Computed properties of Hf2Ti2CN3 (P3m1)

This crystal was derived from Hf2Zr2CN3 (P3m1; itself made from ZrN by substitution) by replacing Zr by Ti.

The DFT code relaxed the cell in r2SCAN, with the DFT code's soft PAW datasets, plane waves to 500 eV, Gaussian smearing of 0.1 eV. A copy was also relaxed with the hybrid HSE06.

Computing times, on virtual CPUs of a shared AMD EPYC server
Method | k-points | One run
r2SCAN | 15×15×4 | 86 s on 1 CPU
r2SCAN+SOC | 15×15×4 | 2.3 min on 2 CPUs
HSE06 | 12×12×3 | 52 s on 6 CPUs
HISS | 12×12×3 | 55 s on 6 CPUs
One run is the wall time to compute the 8-atom cell from scratch, at fixed geometry with those k-points, plus any analysis of its bands, orbitals and charges, which differs between methods.

The formation energy's elemental references include diamond-cubic C. The resistivity is only the part that phonons cause in a perfect, ordered crystal, by the Boltzmann equation with harmonic phonons and no thermal expansion. In tests, half of 74 compounds measured 1.1 to 2 times r2SCAN's value, or 1.2 to 2.1 times PBEsol's, in part from their defects. A quarter measured more, carbides often several times as much, and a few about a third less than was computed. Spin-orbit coupling is left out, and can matter with Hf: in tests with Ta, W, Re, Ir and Pt, leaving it out put the resistivity 4 to 36% low. The mean over directions is the inverse of the mean conductivity, and is near a polycrystal's value. HSE06 tends to make a metal's bands too wide and its moments too large, so a GGA is often nearer to measurement.

The crystal is trigonal (P3m1). Its primitive cell in POSCAR format:
Hf2Ti2CN3
1.0
3.0702 0 0
-1.5351 2.6589 0
0 0 10.584
C N Ti Hf
1 3 2 2
Direct
0 0 0.5119
0 0 0.9906
0 0 0.2463
0 0 0.7534
0.6667 0.3333 0.8679
0.3333 0.6667 0.6283
0.6667 0.3333 0.384
0.3333 0.6667 0.1176

Property | Method and value
Formation energy (eV/atom) | r2SCAN gives −1.553, HSE06 gives −1.456
Volume per atom (Å³) | r2SCAN gives 10.80, HSE06 gives 10.70
Resistivity from phonons at 300 K (mean over directions), in μΩ cm | r2SCAN gives 32.1

It has no band gap in r2SCAN, and the states at the Fermi level are mainly Ti d and Hf d. It has none in HSE06 or HISS either.

At 0 K, r2SCAN finds no imaginary vibration in a supercell of 400 atoms.